Relaxed structures from a DFT study of Al on Ge's site in GeSe (Pnma)

They can include metastable forms and reference structures, such as a clean host or a free molecule. Learned potentials proposed many of the starting structures, and made any amorphous part.

A periodic cell (AlGe23Se24, charge +1), relaxed in r2SCAN+rVV10 with forces of up to 0.14 eV/Å left:
48
Lattice="0 -3.7969 -9.0978 0 -11.3908 0 -10.9665 0 -4.5489" pbc="T T T"
Se -9.412 -12.445 -11.804
Se -9.411 -4.69 -11.674
Se -9.331 -8.548 -11.561
Ge -6.969 -12.331 -10.855
Ge -6.905 -8.495 -10.831
Ge -6.965 -4.662 -10.743
Ge -1.399 -12.38 -9.567
Ge -1.364 -8.583 -9.564
Ge -1.441 -4.794 -9.535
Se -7.345 -10.423 -9.202
Se -7.332 -6.585 -9.16
Se -3.875 -12.401 -9.068
Se -3.919 -4.831 -9.053
Se -7.461 -2.737 -9.116
Se -3.847 -8.61 -9.046
Ge -9.815 -6.588 -8.473
Ge -9.772 -10.381 -8.447
Ge -9.939 -2.783 -8.336
Ge -4.138 -10.52 -7.371
Ge -4.195 -2.921 -7.375
Ge -4.142 -6.736 -7.345
Se -1.645 -10.477 -6.801
Se -9.32 -8.526 -6.782
Se -1.631 -6.68 -6.779
Se -9.335 -4.712 -6.812
Se -1.699 -2.878 -6.821
Se -9.324 -12.06 -6.534
Ge -6.756 -12.314 -6.37
Ge -6.739 -8.393 -6.392
Ge -6.777 -4.654 -6.334
Ge -1.283 -4.747 -5.155
Ge -1.309 -12.379 -5.143
Ge -1.258 -8.592 -5.115
Se -6.76 -10.363 -4.735
Se -7.061 -6.57 -4.651
Se -7.085 -2.788 -4.627
Se -3.75 -12.405 -4.488
Se -3.704 -8.604 -4.475
Se -3.713 -4.811 -4.494
Al -9.048 -10.537 -4.196
Ge -9.572 -6.594 -4.234
Ge -9.591 -2.885 -4.177
Ge -4.106 -10.512 -2.806
Ge -4.096 -6.716 -2.822
Ge -4.113 -2.924 -2.84
Se -1.662 -10.5 -2.154
Se -1.643 -6.681 -2.165
Se -1.662 -2.885 -2.145

A periodic cell (AlGe23Se24, net moment 1 μB), relaxed in r2SCAN+rVV10 with forces of up to 0.10 eV/Å left:
48
Lattice="0 -3.7969 -9.0978 0 -11.3908 0 -10.9665 0 -4.5489" pbc="T T T"
Se -9.356 -12.302 -11.513
Se -9.302 -8.519 -11.484
Se -9.366 -4.718 -11.508
Ge -6.876 -12.274 -10.855
Ge -6.876 -4.686 -10.856
Ge -6.831 -8.477 -10.843
Ge -1.304 -12.41 -9.618
Ge -1.351 -8.582 -9.61
Ge -1.314 -4.757 -9.607
Se -7.213 -10.386 -9.175
Se -7.184 -6.583 -9.171
Se -7.228 -2.79 -9.191
Se -3.803 -12.411 -9.062
Se -3.83 -8.613 -9.064
Se -3.807 -4.818 -9.062
Ge -9.684 -10.399 -8.569
Ge -9.663 -6.6 -8.593
Ge -9.695 -2.797 -8.563
Ge -4.158 -10.526 -7.385
Ge -4.17 -6.72 -7.384
Ge -4.173 -2.925 -7.391
Se -9.307 -12.287 -6.882
Se -9.322 -8.502 -6.893
Se -9.307 -4.708 -6.912
Se -1.681 -10.485 -6.763
Se -1.691 -6.684 -6.764
Se -1.703 -2.897 -6.746
Ge -6.809 -12.286 -6.33
Ge -6.824 -8.463 -6.315
Ge -6.812 -4.673 -6.303
Ge -1.332 -12.384 -5.088
Ge -1.333 -8.579 -5.092
Ge -1.329 -4.792 -5.076
Se -7.151 -10.392 -4.665
Se -7.155 -6.583 -4.628
Se -7.161 -2.784 -4.625
Se -3.8 -12.401 -4.49
Se -3.795 -8.599 -4.484
Se -3.795 -4.81 -4.479
Ge -9.635 -6.593 -4.089
Ge -9.642 -2.839 -4.082
Al -9.484 -10.401 -3.951
Ge -4.146 -10.51 -2.816
Ge -4.126 -6.715 -2.797
Ge -4.124 -2.917 -2.809
Se -1.667 -10.485 -2.215
Se -1.654 -6.693 -2.191
Se -1.651 -2.876 -2.184

A periodic cell (AlGe23Se24, charge +1), relaxed in r2SCAN+rVV10 with forces of up to 0.11 eV/Å left:
48
Lattice="0 -3.7969 -9.0978 0 -11.3908 0 -10.9665 0 -4.5489" pbc="T T T"
Se -9.371 -12.37 -11.746
Se -9.396 -4.583 -11.735
Se -9.327 -8.486 -11.561
Ge -6.947 -12.283 -10.824
Ge -6.924 -8.451 -10.798
Ge -6.973 -4.653 -10.737
Ge -1.391 -12.376 -9.489
Ge -1.344 -8.565 -9.511
Ge -1.426 -4.806 -9.479
Se -7.356 -10.381 -9.168
Se -3.878 -12.399 -9.064
Se -7.379 -6.566 -9.117
Se -7.397 -2.733 -9.099
Se -3.837 -8.601 -9.048
Se -3.917 -4.828 -9.043
Ge -9.783 -10.405 -8.399
Ge -9.857 -6.592 -8.36
Ge -9.855 -2.759 -8.33
Ge -4.135 -10.505 -7.373
Ge -4.209 -2.914 -7.365
Ge -4.152 -6.734 -7.342
Se -1.649 -10.484 -6.779
Se -1.648 -6.686 -6.768
Se -9.295 -4.693 -6.767
Se -1.712 -2.886 -6.788
Se -9.251 -12.149 -6.592
Se -9.303 -8.63 -6.626
Ge -6.709 -8.399 -6.356
Ge -6.668 -12.32 -6.342
Ge -6.732 -4.657 -6.285
Ge -1.281 -12.387 -5.118
Ge -1.223 -8.594 -5.11
Ge -1.27 -4.771 -5.135
Se -6.739 -10.358 -4.702
Se -7.019 -6.566 -4.602
Se -7.038 -2.767 -4.586
Se -3.708 -12.399 -4.453
Se -3.69 -4.81 -4.455
Se -3.659 -8.603 -4.437
Al -9.047 -10.374 -4.243
Ge -9.532 -6.545 -4.207
Ge -9.557 -2.811 -4.192
Ge -4.054 -10.509 -2.768
Ge -4.045 -6.721 -2.782
Ge -4.082 -2.921 -2.797
Se -1.625 -10.5 -2.087
Se -1.601 -6.675 -2.099
Se -1.632 -2.884 -2.11

A periodic cell (AlGe23Se24, charge +1), relaxed in r2SCAN+rVV10 with forces of up to 0.11 eV/Å left:
48
Lattice="0 -3.7969 -9.0978 0 -11.3908 0 -10.9665 0 -4.5489" pbc="T T T"
Al -9.017 -14.2 -12.808
Se -9.381 -12.252 -11.549
Se -9.32 -8.502 -11.525
Se -9.402 -4.74 -11.526
Ge -6.841 -12.249 -10.785
Ge -6.86 -8.473 -10.834
Ge -6.832 -4.695 -10.742
Ge -1.385 -12.372 -9.587
Ge -1.378 -8.571 -9.59
Ge -1.396 -4.784 -9.572
Se -7.276 -10.366 -9.151
Se -7.241 -6.592 -9.14
Se -7.289 -2.763 -9.138
Se -3.855 -12.393 -9.04
Se -3.85 -8.606 -9.038
Se -3.873 -4.811 -9.046
Ge -9.739 -10.398 -8.497
Ge -9.743 -6.603 -8.509
Ge -9.776 -2.786 -8.473
Ge -4.167 -6.721 -7.361
Ge -4.175 -2.918 -7.361
Ge -4.149 -10.509 -7.349
Se -9.323 -4.706 -6.856
Se -9.316 -12.253 -6.785
Se -1.668 -10.477 -6.768
Se -9.348 -8.521 -6.812
Se -1.686 -6.68 -6.765
Se -1.699 -2.883 -6.775
Ge -6.8 -12.361 -6.4
Ge -6.802 -8.38 -6.377
Ge -6.796 -4.667 -6.31
Ge -1.333 -12.383 -5.099
Ge -1.319 -8.578 -5.092
Ge -1.345 -4.774 -5.103
Se -6.935 -10.39 -4.761
Se -7.117 -6.572 -4.627
Se -7.141 -2.784 -4.624
Se -3.789 -12.401 -4.486
Se -3.775 -8.599 -4.474
Se -3.796 -4.807 -4.479
Ge -9.613 -6.545 -4.18
Ge -9.633 -2.863 -4.157
Ge -4.118 -10.512 -2.802
Ge -4.131 -6.715 -2.805
Ge -4.137 -2.913 -2.817
Se -1.666 -10.486 -2.178
Se -1.665 -6.679 -2.176
Se -1.67 -2.879 -2.17

A periodic cell (AlGe23Se24, net moment 1 μB), relaxed in r2SCAN+rVV10:
48
Lattice="0 -3.7969 -9.0978 0 -11.3908 0 -10.9665 0 -4.5489" pbc="T T T"
Al -9.795 -14.205 -12.948
Se -9.4 -12.265 -11.47
Se -9.306 -8.503 -11.469
Se -9.39 -4.745 -11.461
Ge -6.895 -12.286 -10.906
Ge -6.808 -8.485 -10.874
Ge -6.877 -4.662 -10.918
Se -7.172 -10.397 -9.205
Se -7.117 -6.572 -9.211
Se -7.19 -2.787 -9.221
Se -3.693 -12.392 -9.058
Se -3.78 -8.57 -9.064
Se -3.663 -4.753 -9.052
Ge -9.598 -6.596 -8.667
Ge -9.648 -10.396 -8.641
Ge -9.665 -2.837 -8.627
Ge -4.122 -10.499 -7.4
Ge -4.121 -6.658 -7.405
Ge -4.096 -2.887 -7.389
Se -9.334 -12.316 -6.973
Se -9.324 -8.481 -6.965
Se -9.29 -4.721 -6.953
Se -1.671 -10.429 -6.75
Se -1.674 -6.657 -6.733
Se -1.637 -2.865 -6.708
Ge -6.887 -12.248 -6.3
Ge -6.872 -8.495 -6.296
Ge -6.823 -4.667 -6.298
Ge -1.336 -12.321 -5.067
Ge -1.389 -8.541 -5.045
Ge -1.356 -4.779 -5.011
Se -7.431 -10.388 -4.665
Se -7.198 -6.589 -4.638
Se -7.219 -2.774 -4.633
Se -3.816 -12.366 -4.504
Se -3.864 -8.587 -4.488
Se -3.834 -4.767 -4.475
Ge -9.67 -6.582 -4.065
Ge -9.69 -2.841 -4.052
Ge -4.14 -10.493 -2.797
Ge -4.15 -6.69 -2.798
Ge -4.123 -2.861 -2.8
Se -1.634 -10.438 -2.276
Se -1.651 -6.652 -2.234
Se -1.624 -2.845 -2.233
Ge -1.203 -8.592 -0.576
Ge -1.313 -4.746 -0.56
Ge -1.168 -0.878 -0.578

A periodic cell (AlGe23Se24, charge -1), relaxed in r2SCAN+rVV10:
48
Lattice="0 -3.7969 -9.0978 0 -11.3908 0 -10.9665 0 -4.5489" pbc="T T T"
Ge -9.753 -10.383 -13.111
Ge -9.799 -6.657 -13.064
Al -9.811 -14.227 -13.002
Se -9.424 -12.306 -11.468
Se -9.309 -8.543 -11.396
Se -9.374 -4.744 -11.419
Ge -6.91 -12.319 -10.885
Ge -6.872 -4.666 -10.855
Ge -6.773 -8.5 -10.836
Se -7.153 -10.436 -9.174
Se -7.114 -6.585 -9.17
Se -7.257 -2.783 -9.168
Se -3.691 -12.447 -9.102
Se -3.814 -8.627 -9.117
Se -3.501 -4.808 -9.053
Ge -9.653 -10.36 -8.726
Ge -9.616 -6.61 -8.714
Ge -9.767 -2.86 -8.616
Ge -4.132 -10.554 -7.457
Ge -4.123 -6.665 -7.47
Ge -4.127 -2.997 -7.464
Se -9.415 -12.286 -6.973
Se -9.333 -8.495 -7.01
Se -9.367 -4.744 -6.965
Se -1.711 -10.509 -6.744
Se -1.711 -6.733 -6.707
Se -1.705 -2.918 -6.651
Ge -6.879 -8.498 -6.288
Ge -6.888 -4.665 -6.309
Ge -6.931 -12.273 -6.25
Ge -1.443 -12.402 -5.022
Ge -1.474 -8.61 -5.039
Ge -1.481 -4.811 -4.904
Se -7.411 -10.389 -4.633
Se -7.274 -6.594 -4.646
Se -3.99 -4.91 -4.595
Se -7.306 -2.795 -4.618
Se -3.915 -12.417 -4.486
Se -3.942 -8.71 -4.448
Ge -4.173 -3.012 -2.869
Ge -4.228 -6.772 -2.832
Ge -4.119 -10.623 -2.681
Se -1.739 -2.967 -2.415
Se -1.537 -10.439 -2.294
Se -1.727 -6.712 -2.309
Ge -1.377 -4.742 -0.716
Ge -0.495 -0.657 -0.665
Ge -1.197 -8.611 -0.621

A periodic cell (AlGe23Se24, charge +1), relaxed in r2SCAN+rVV10 with forces of up to 0.12 eV/Å left:
48
Lattice="0 -3.7969 -9.0978 0 -11.3908 0 -10.9665 0 -4.5489" pbc="T T T"
Ge -9.774 -6.662 -13.128
Al -10.191 -14.269 -12.632
Se -9.354 -8.54 -11.473
Se -9.488 -12.266 -11.404
Se -9.438 -4.83 -11.365
Ge -6.945 -12.335 -10.961
Ge -6.883 -4.677 -10.966
Ge -6.826 -8.503 -10.928
Ge -1.252 -8.582 -9.595
Se -7.138 -10.425 -9.257
Se -7.084 -6.603 -9.237
Se -7.13 -2.823 -9.24
Se -3.661 -12.427 -9.068
Se -3.744 -8.594 -9.064
Se -3.554 -4.808 -9.102
Ge -9.617 -10.405 -8.742
Ge -9.576 -6.62 -8.736
Ge -9.606 -2.887 -8.707
Ge -4.148 -10.52 -7.405
Ge -4.104 -6.686 -7.421
Ge -4.018 -2.959 -7.448
Se -9.37 -12.357 -7.087
Se -9.373 -8.507 -7.047
Se -9.29 -4.75 -7.01
Se -1.704 -10.468 -6.72
Se -1.679 -6.708 -6.728
Se -1.529 -2.885 -6.713
Ge -6.87 -4.703 -6.292
Ge -7.024 -12.215 -6.216
Ge -7.019 -8.58 -6.231
Ge -1.349 -12.311 -5.022
Ge -1.421 -8.589 -5.01
Ge -1.262 -4.857 -5.039
Se -7.899 -10.424 -4.636
Se -7.288 -6.62 -4.629
Se -7.317 -2.806 -4.639
Se -3.844 -12.454 -4.543
Se -3.915 -8.592 -4.518
Se -3.749 -4.792 -4.445
Ge -9.755 -6.62 -4.053
Ge -4.188 -10.548 -2.863
Ge -4.146 -6.72 -2.789
Ge -4.066 -2.898 -2.764
Se -1.664 -10.461 -2.375
Se -1.623 -6.707 -2.185
Se -1.526 -2.852 -2.196
Ge -1.111 -0.861 -0.691
Ge -1.229 -8.664 -0.638

A periodic cell (AlGe23Se24, net moment 1 μB), relaxed in r2SCAN+rVV10 with forces of up to 0.20 eV/Å left:
48
Lattice="0 -3.7969 -9.0978 0 -11.3908 0 -10.9665 0 -4.5489" pbc="T T T"
Al -9.882 -14.218 -12.92
Se -9.415 -12.275 -11.467
Se -9.331 -8.517 -11.499
Se -9.397 -4.765 -11.466
Ge -6.896 -12.291 -10.915
Ge -6.843 -8.488 -10.886
Ge -6.874 -4.679 -10.914
Ge -1.357 -8.594 -9.638
Se -7.186 -10.401 -9.217
Se -7.137 -6.593 -9.21
Se -7.174 -2.802 -9.228
Se -3.758 -12.452 -9.057
Se -3.833 -8.629 -9.074
Se -3.746 -4.809 -9.064
Ge -9.625 -6.612 -8.659
Ge -9.655 -10.409 -8.642
Ge -9.642 -2.83 -8.646
Ge -4.164 -10.554 -7.402
Ge -4.166 -6.722 -7.406
Ge -4.143 -2.949 -7.398
Se -9.335 -12.322 -6.979
Se -9.343 -8.503 -6.959
Se -9.29 -4.719 -6.97
Se -1.694 -10.505 -6.773
Se -1.704 -6.698 -6.764
Se -1.647 -2.918 -6.727
Ge -6.89 -12.233 -6.273
Ge -6.896 -8.514 -6.278
Ge -6.831 -4.682 -6.302
Ge -1.35 -12.374 -5.07
Ge -1.367 -8.597 -5.101
Ge -1.372 -4.831 -5.035
Se -7.474 -10.397 -4.644
Se -7.201 -6.597 -4.633
Se -7.202 -2.787 -4.629
Se -3.838 -12.43 -4.534
Se -3.855 -8.634 -4.528
Se -3.847 -4.841 -4.478
Ge -9.678 -6.607 -4.081
Ge -9.674 -2.841 -4.079
Ge -4.195 -10.544 -2.864
Ge -4.15 -6.774 -2.811
Ge -4.146 -2.931 -2.816
Se -1.692 -10.497 -2.259
Se -1.665 -6.711 -2.216
Se -1.659 -2.903 -2.216
Ge -1.267 -8.658 -0.568
Ge -1.253 -0.937 -0.563

A periodic cell (AlGe47Se48, charge -1), relaxed in r2SCAN+rVV10:
96
Lattice="-10.9665 0 9.0978 10.9665 0 9.0978 0 11.3908 9.0978" pbc="T T T"
Se -1.671 0.902 2.217
Ge -1.358 2.794 3.914
Se 3.86 0.951 4.484
Ge 1.362 0.921 5.078
Ge 1.341 4.717 5.065
Ge -4.116 0.925 6.253
Se -1.623 0.932 6.85
Se 1.641 2.833 6.77
Se -1.636 4.683 6.793
Se 1.635 6.62 6.76
Ge 4.143 2.841 7.346
Ge -1.339 6.692 8.382
Ge -1.369 2.846 8.53
Se -7.145 0.937 9.026
Se 7.125 2.836 9.05
Se 3.854 4.747 9.031
Se -3.841 6.659 9.042
Se 3.843 0.96 9.063
Se -3.863 2.847 9.118
Ge 1.341 0.945 9.608
Ge 1.346 4.741 9.608
Ge 1.339 8.523 9.643
Al -9.544 0.921 9.703
Ge 6.768 0.866 10.671
Ge -4.163 8.617 10.681
Ge 6.867 4.708 10.802
Ge -4.113 4.794 10.772
Ge -4.107 0.973 10.852
Se -9.386 2.834 11.251
Se 1.641 2.847 11.3
Se 1.622 6.621 11.326
Se -1.641 8.556 11.326
Se 1.644 10.424 11.337
Se -1.616 0.967 11.414
Se -1.629 4.776 11.37
Ge -6.87 2.829 11.867
Ge 4.154 2.84 11.89
Ge -6.83 6.646 11.901
Ge 4.135 6.638 11.896
Ge 4.137 10.426 11.906
Ge -1.363 6.704 13.045
Ge -1.362 10.425 13.02
Ge -1.339 2.895 13.084
Se 3.848 0.94 13.59
Se 7.104 2.79 13.636
Se -7.128 4.724 13.574
Se 3.847 4.738 13.586
Se 7.047 6.577 13.599
Se -7.167 8.543 13.598
Se 3.862 8.529 13.6
Se -3.865 10.433 13.648
Se -3.819 2.845 13.731
Se -3.865 6.666 13.655
Ge 1.344 1.017 14.119
Ge 1.344 4.765 14.176
Ge 1.364 8.56 14.188
Ge 6.831 4.695 15.317
Ge -4.106 4.776 15.375
Ge 6.938 8.492 15.365
Ge -4.127 8.552 15.35
Ge -3.988 0.911 15.476
Se 9.39 8.454 15.734
Se -1.446 1.089 15.914
Se 1.655 2.861 15.866
Se -1.614 4.827 15.95
Se 1.648 6.654 15.875
Se 1.687 10.443 15.877
Se -1.634 8.571 15.951
Ge 4.154 2.847 16.433
Ge -6.822 6.644 16.433
Ge 4.158 6.647 16.443
Ge -6.79 10.433 16.488
Ge 4.243 10.437 16.508
Ge 10.604 10.874 17.544
Ge -1.313 2.92 17.654
Ge -1.364 6.691 17.657
Ge -1.361 10.451 17.657
Se 3.856 4.738 18.136
Se -7.116 8.536 18.141
Se 7.148 10.441 18.115
Se -3.856 6.664 18.245
Se 3.86 8.531 18.159
Se -3.857 10.451 18.256
Ge 1.348 4.763 18.679
Ge 1.353 8.542 18.707
Ge -4.112 8.545 19.962
Se 1.634 6.638 20.399
Se 1.637 10.443 20.402
Se -1.63 4.726 20.476
Se -1.619 8.544 20.552
Ge 4.136 10.426 20.992
Ge -1.373 10.448 22.233
Ge -1.408 6.651 22.29
Se -3.849 10.459 22.803
Ge 1.271 8.482 23.252
Se 1.624 10.453 24.909

A periodic cell (AlGe47Se48, charge +1), relaxed in r2SCAN+rVV10:
96
Lattice="-10.9665 0 9.0978 10.9665 0 9.0978 0 11.3908 9.0978" pbc="T T T"
Se -1.677 0.967 2.299
Ge -1.38 2.862 3.989
Se 3.805 0.979 4.446
Ge 1.304 0.968 5.072
Ge 1.271 4.733 5.1
Ge -4.113 0.975 6.295
Se 1.597 2.844 6.787
Se 1.593 6.624 6.829
Se -1.621 0.968 6.851
Se -1.634 4.775 6.861
Ge 4.096 2.853 7.396
Ge -1.316 2.872 8.55
Ge -1.383 6.665 8.582
Se -6.761 1.011 8.966
Se 3.815 0.974 9.105
Se 3.818 4.742 9.094
Se -3.879 6.659 9.149
Se -3.805 2.881 9.152
Se 7.051 2.877 9.155
Al -9.027 0.818 9.559
Ge 1.372 8.475 9.551
Ge 1.313 0.969 9.696
Ge 1.311 4.738 9.683
Ge -4.131 4.76 10.85
Ge -4.079 0.98 10.856
Ge 6.788 0.972 10.866
Ge 6.807 4.779 10.857
Ge -4.163 8.553 10.86
Se -9.431 2.728 11.02
Se 1.586 10.461 11.15
Se 1.599 6.668 11.347
Se 1.599 2.865 11.406
Se -1.646 4.775 11.447
Se -1.658 8.557 11.418
Se -1.605 0.974 11.452
Ge -6.907 2.851 11.824
Ge 4.096 6.672 11.928
Ge 4.133 10.456 11.888
Ge 4.095 2.869 11.977
Ge -6.925 6.684 11.974
Ge -1.405 6.675 13.138
Ge -1.397 10.466 13.099
Ge -1.401 2.879 13.16
Se -7.211 4.713 13.564
Se 3.811 8.599 13.596
Se 3.807 0.973 13.699
Se -3.91 2.868 13.684
Se 7.098 2.87 13.689
Se 3.805 4.787 13.658
Se -3.91 6.671 13.698
Se 7.094 6.672 13.696
Se -7.246 8.577 13.736
Se -3.885 10.462 13.693
Ge 1.309 8.601 14.192
Ge 1.32 1.017 14.335
Ge 1.303 4.808 14.254
Ge -4.192 0.974 15.388
Ge -4.158 4.764 15.394
Ge 6.84 4.765 15.393
Ge -4.134 8.569 15.403
Ge 6.808 8.567 15.39
Se 1.608 6.724 15.901
Se 1.602 10.49 15.887
Se -1.696 0.967 15.987
Se 1.638 2.904 16.003
Se -1.659 4.761 15.972
Se -1.637 8.563 15.953
Se 9.311 8.578 15.993
Ge 4.187 3.005 16.387
Ge -6.775 10.407 16.421
Ge -6.834 6.604 16.463
Ge 4.124 6.747 16.467
Ge 4.098 10.492 16.494
Ge -1.435 2.872 17.687
Ge -1.385 6.668 17.666
Ge -1.327 10.458 17.652
Ge 9.511 10.462 17.712
Se -7.079 8.517 18.144
Se 3.871 4.832 18.155
Se -3.881 6.667 18.238
Se 3.821 8.599 18.19
Se -3.818 10.468 18.247
Se 7.031 10.46 18.254
Ge 1.35 4.809 18.615
Ge 1.316 8.582 18.767
Ge -4.14 8.572 19.932
Se 1.568 6.637 20.432
Se -1.65 4.779 20.51
Se -1.651 8.569 20.527
Se 1.586 10.46 20.49
Ge 4.069 10.449 21.107
Ge -1.378 6.675 22.212
Ge -1.404 10.462 22.252
Se -3.913 10.467 22.782
Ge 1.236 8.6 23.507
Se 1.614 10.703 25.355

A periodic cell (AlGe23Se24, charge -1), relaxed in r2SCAN+rVV10 with forces of up to 0.12 eV/Å left:
48
Lattice="0 -3.7969 -9.0978 0 -11.3908 0 -10.9665 0 -4.5489" pbc="T T T"
Ge -9.73 -10.378 -13.054
Ge -9.701 -6.63 -13.06
Al -9.999 -14.198 -12.904
Se -9.384 -12.277 -11.387
Se -9.28 -8.496 -11.377
Se -9.364 -4.728 -11.389
Ge -6.874 -12.284 -10.863
Ge -6.839 -4.648 -10.876
Ge -6.765 -8.483 -10.813
Se -7.064 -6.56 -9.151
Se -7.129 -2.781 -9.158
Se -3.456 -12.438 -9.052
Se -7.112 -10.399 -9.144
Se -3.719 -8.591 -9.052
Se -3.443 -4.758 -8.996
Ge -9.615 -10.404 -8.658
Ge -9.557 -6.583 -8.685
Ge -9.621 -2.83 -8.622
Ge -4.015 -10.56 -7.428
Ge -4.017 -6.649 -7.388
Ge -3.994 -2.896 -7.386
Se -9.335 -12.315 -6.951
Se -9.309 -8.487 -6.982
Se -9.295 -4.71 -6.945
Se -1.615 -10.466 -6.679
Se -1.632 -6.683 -6.609
Se -1.606 -2.917 -6.548
Ge -6.83 -4.68 -6.26
Ge -6.895 -12.22 -6.198
Ge -6.879 -8.516 -6.206
Ge -1.349 -12.367 -4.965
Ge -1.419 -8.578 -4.961
Ge -1.44 -4.829 -4.732
Se -7.543 -10.38 -4.588
Se -7.249 -6.587 -4.592
Se -7.226 -2.789 -4.584
Se -3.838 -12.364 -4.453
Se -3.962 -4.826 -4.518
Se -3.9 -8.648 -4.435
Ge -4.171 -6.715 -2.772
Ge -4.134 -2.917 -2.804
Ge -4.068 -10.529 -2.688
Se -1.498 -10.473 -2.286
Se -1.677 -6.672 -2.325
Se -1.666 -2.911 -2.328
Ge -1.293 -4.774 -0.683
Ge -0.89 -8.731 -0.589
Ge -0.831 -0.783 -0.568

A periodic cell (AlGe47Se48, charge -1), relaxed in r2SCAN+rVV10:
96
Lattice="-10.9665 0 9.0978 10.9665 0 9.0978 0 11.3908 9.0978" pbc="T T T"
Se -1.637 0.949 2.351
Ge -1.361 2.851 4.032
Se 3.861 0.944 4.474
Ge 1.372 0.941 5.072
Ge 1.366 4.732 5.065
Ge -4.127 0.937 6.295
Se 1.653 2.839 6.774
Se -1.623 4.728 6.844
Se 1.638 6.629 6.776
Se -1.623 0.941 6.869
Ge 4.169 2.849 7.336
Ge -1.336 6.674 8.488
Ge -1.383 2.847 8.565
Se -7.31 0.943 9.045
Se 3.89 0.948 9.041
Se 3.897 4.742 9.04
Se -3.888 2.85 9.117
Se 7.254 2.799 9.068
Se -3.838 6.667 9.102
Ge 1.38 0.945 9.588
Ge 1.386 4.733 9.595
Ge 1.355 8.519 9.637
Al -9.84 0.937 9.694
Ge 6.833 0.93 10.731
Ge -4.152 0.94 10.817
Ge 6.879 4.658 10.771
Ge -4.115 4.777 10.816
Ge -4.081 8.623 10.757
Se -9.395 2.845 11.314
Se 1.636 2.837 11.298
Se 1.635 6.617 11.317
Se 1.577 10.421 11.328
Se -1.639 0.942 11.366
Se -1.615 4.759 11.381
Se -1.603 8.557 11.39
Ge -6.887 2.837 11.853
Ge 4.142 2.838 11.899
Ge 4.144 6.638 11.899
Ge -6.828 6.651 11.888
Ge 4.081 10.438 11.86
Ge -1.354 2.851 13.066
Ge -1.364 6.656 13.108
Ge -1.35 10.433 13.116
Se 3.847 0.938 13.603
Se -7.102 4.741 13.575
Se 3.859 4.738 13.597
Se 7.093 6.609 13.639
Se -3.87 6.654 13.641
Se -7.124 8.543 13.59
Se 3.865 8.541 13.591
Se -3.844 2.839 13.667
Se 7.098 2.83 13.688
Se -3.863 10.439 13.685
Ge 1.331 0.949 14.147
Ge 1.338 4.759 14.161
Ge 1.366 8.537 14.171
Ge -4.065 0.934 15.394
Ge -4.052 4.748 15.373
Ge 6.836 4.739 15.371
Ge -4.128 8.532 15.364
Ge 6.921 8.517 15.373
Se -1.515 0.966 15.857
Se 1.606 2.856 15.852
Se -1.561 4.774 15.872
Se 1.646 6.64 15.879
Se -1.621 8.55 15.941
Se 9.4 8.499 15.851
Se 1.655 10.435 15.875
Ge 4.159 6.628 16.438
Ge -6.817 6.655 16.435
Ge 4.174 10.436 16.436
Ge 4.11 2.808 16.48
Ge -6.866 10.47 16.484
Ge -1.064 2.735 17.595
Ge -1.331 6.621 17.601
Ge 10.028 10.618 17.584
Ge -1.381 10.43 17.667
Se 3.899 8.539 18.138
Se 3.865 4.736 18.154
Se -3.837 6.604 18.203
Se -7.104 8.543 18.155
Se -3.891 10.42 18.216
Se 7.306 10.479 18.17
Ge 1.359 4.75 18.72
Ge 1.386 8.545 18.69
Ge -4.122 8.49 19.914
Se 1.63 6.652 20.404
Se 1.634 10.441 20.393
Se -1.61 4.714 20.489
Se -1.621 8.521 20.483
Ge 4.141 10.437 20.99
Ge -1.364 6.624 22.21
Ge -1.357 10.424 22.168
Se -3.845 10.43 22.766
Ge 1.317 8.509 23.261
Se 1.588 10.42 24.948

A periodic cell (AlGe23Se24, charge +1), relaxed in r2SCAN+rVV10 with forces of up to 0.10 eV/Å left:
48
Lattice="0 -3.7969 -9.0978 0 -11.3908 0 -10.9665 0 -4.5489" pbc="T T T"
Al -8.996 -14.224 -12.691
Se -9.349 -12.257 -11.485
Se -9.31 -8.53 -11.487
Se -9.376 -4.788 -11.466
Ge -6.838 -8.5 -10.819
Ge -6.777 -12.27 -10.736
Ge -6.744 -4.733 -10.703
Ge -1.371 -12.397 -9.584
Ge -1.365 -8.589 -9.583
Ge -1.394 -4.799 -9.58
Se -7.236 -10.383 -9.116
Se -7.199 -6.629 -9.114
Se -7.232 -2.803 -9.108
Se -3.847 -12.411 -9.03
Se -3.837 -8.626 -9.027
Se -3.874 -4.828 -9.034
Ge -9.722 -10.413 -8.515
Ge -9.718 -6.638 -8.527
Ge -9.736 -2.822 -8.507
Ge -4.142 -10.528 -7.338
Ge -4.163 -6.742 -7.35
Ge -4.16 -2.931 -7.347
Se -9.332 -4.737 -6.873
Se -9.329 -12.301 -6.827
Se -9.361 -8.542 -6.824
Se -1.687 -2.908 -6.753
Se -1.667 -10.498 -6.747
Se -1.684 -6.692 -6.749
Ge -6.832 -12.39 -6.388
Ge -6.827 -8.395 -6.352
Ge -6.825 -4.693 -6.301
Ge -1.329 -12.406 -5.078
Ge -1.329 -8.593 -5.079
Ge -1.344 -4.792 -5.074
Se -6.975 -10.416 -4.753
Se -7.15 -6.589 -4.606
Se -7.18 -2.816 -4.624
Se -3.795 -12.424 -4.486
Se -3.793 -8.62 -4.473
Se -3.806 -4.82 -4.472
Ge -9.639 -6.577 -4.128
Ge -9.663 -2.886 -4.113
Ge -4.125 -10.535 -2.805
Ge -4.131 -6.731 -2.801
Ge -4.144 -2.929 -2.808
Se -1.671 -10.501 -2.183
Se -1.667 -6.702 -2.165
Se -1.679 -2.898 -2.164
